Relaxed structures: ScSbSeTe2

A second layer was laid on a sheet of ScSbSeTe2, in different stackings. The atoms and the in-plane lattice relaxed, and the threefold axis kept the layers from sliding.

A sheet of ScSbSeTe2, relaxed in PBE+D3(BJ) (GPAW):
5
Lattice="4.0636 0 0 -2.0318 3.5192 0 0 0 19.9962" pbc="T T F"
Te 0 2.346 6.559
Sb 0 0 8.325
Se 2.032 1.173 10.234
Sc 0 2.346 11.86
Te 0 0 13.44

A sheet of ScSbSeTe2, two layers, parallel, Te over Se, relaxed in PBE+D3(BJ) (GPAW):
10
Lattice="4.0577 0 0 -2.0289 3.5141 0 0 0 29.7832" pbc="T T F"
Te 0 0 6.528
Sb 2.029 1.171 8.287
Se 0 2.343 10.217
Sc 0 0 11.811
Te 2.029 1.171 13.412
Te 0 2.343 16.367
Sb 0 0 18.13
Se 2.029 1.171 20.066
Sc 0 2.343 21.672
Te 0 0 23.268

A sheet of ScSbSeTe2, two layers, parallel, Te over Te, relaxed in PBE+D3(BJ) (GPAW):
10
Lattice="4.0574 0 0 -2.0287 3.5138 0 0 0 30.4832" pbc="T T F"
Te 0 0 6.488
Sb 2.029 1.171 8.251
Se 0 2.343 10.17
Sc 0 0 11.781
Te 2.029 1.171 13.369
Te 2.029 1.171 17.104
Sb 0 2.343 18.876
Se 0 0 20.798
Sc 2.029 1.171 22.415
Te 0 2.343 24.005

A sheet of ScSbSeTe2, two layers, turned 180°, Te over Sc, relaxed in PBE+D3(BJ) (GPAW):
10
Lattice="4.0565 0 0 -2.0282 3.513 0 0 0 29.7832" pbc="T T F"
Te 0 0 6.464
Sb 2.028 1.171 8.227
Se 0 2.342 10.156
Sc 0 0 11.752
Te 2.028 1.171 13.356
Te 0 0 16.424
Sb 0 2.342 18.19
Se 2.028 1.171 20.126
Sc 0 0 21.731
Te 0 2.342 23.33

A sheet of ScSbSeTe2, two layers, turned 180°, Te over Se, relaxed in PBE+D3(BJ) (GPAW):
10
Lattice="4.0535 0 0 -2.0268 3.5105 0 0 0 29.7832" pbc="T T F"
Te 0 0 6.476
Sb 2.027 1.17 8.24
Se 0 2.34 10.167
Sc 0 0 11.767
Te 2.027 1.17 13.368
Te 0 2.34 16.406
Sb 2.027 1.17 18.175
Se 0 0 20.114
Sc 0 2.34 21.723
Te 2.027 1.17 23.322
